RePd5Si (P4/mmm)

RePd5Si was modelled from MnPd5Si (P4/mmm) by replacing Mn by Re.

The geometry is from r2SCAN (VASP, 500 eV cutoff) under symmetry constraints. Single-point runs followed with v2-sregTM (VASP). Values from PBEsol (VASP) and the machine-learned potential MACE-MPA-0 follow a separate relaxation.

Computing times, on virtual CPUs of a shared Intel Xeon server
Method | k-points | One run
r2SCAN (VASP) | 10×10×6 | not given
r2SCAN (GPAW) | 10×10×6 | 9.1 min on 8 CPUs
PBEsol (VASP) | 10×10×6 | not given
v2-sregTM (VASP) | 10×10×6 | not given
MACE-MPA-0 | n/a | under 1 s on 1 CPU
PBEsol+DMFT (w2dynamics) | 10×10×6 | not given
One run is the wall time to compute the 7-atom cell from scratch, at fixed geometry with those k-points, plus any analysis of its bands, orbitals and charges, which differs between methods. DMFT's k-points and times are for primitive cells, which can have fewer atoms, and one run covers its bands and all the iterations of its loop.

r2SCAN tends to overstate a metal's moments. v2-sregTM is a simplified and regularised form of Tao and Mo's meta-GGA. The density of states is a broadened average over interpolated bands, and can be 20% or more from the value at the Fermi level itself. Bulk RePd5Si was computed with parallel spins. At its relaxed geometry under PBEsol, one antiparallel start ends about 15 meV per magnetic atom higher, and no other order was tried. That test may not hold for r2SCAN, which finds much larger moments. A review of the runs doubts the spin moment per atom and density of states from LDA (SIESTA), as the smearing may have much effect on the result.

The crystal is tetragonal, P4/mmm (No. 123), with a = 3.939 Å, c = 6.833 Å. Its sites are Si 1d (1/2, 1/2, 1/2); Re 1a (0, 0, 0); Pd 1c (1/2, 1/2, 0), 4i (0, 1/2, 0.290).

Property | r2SCAN | PBEsol | MACE-MPA-0 | v2-sregTM
Formation energy (eV/atom) | −0.144 | −0.147 | −0.183 | n/a
Spin moment per atom (μB) | 0.46 | 0.27 | n/a | 0.40
Volume per atom (Å³) | 15.15 | 14.71 | 15.12 | n/a
Bulk modulus (GPa) | n/a | n/a | 180 | n/a
Density of states at E_F (states/eV per atom) | 0.54 | 0.98 | n/a | 0.71

It has no band gap in r2SCAN, and the states at the Fermi level are mainly Pd d and Re d. Local-orbital LDA in the program SIESTA disagrees on the density of states at E_F, giving 1.33 states/eV per atom. Dynamical mean-field theory (PBEsol+DMFT in w2dynamics; U = 5.1 eV and J = 0.7 eV on Pd d) describes the paramagnet at 600 K. Such results depend on U and J. The paramagnet is a Fermi liquid. It has a mass enhancement of 1.0 and no large unscreened d moment.

At 0 K, MACE-MPA-0 finds no imaginary vibration in a supercell of 56 atoms.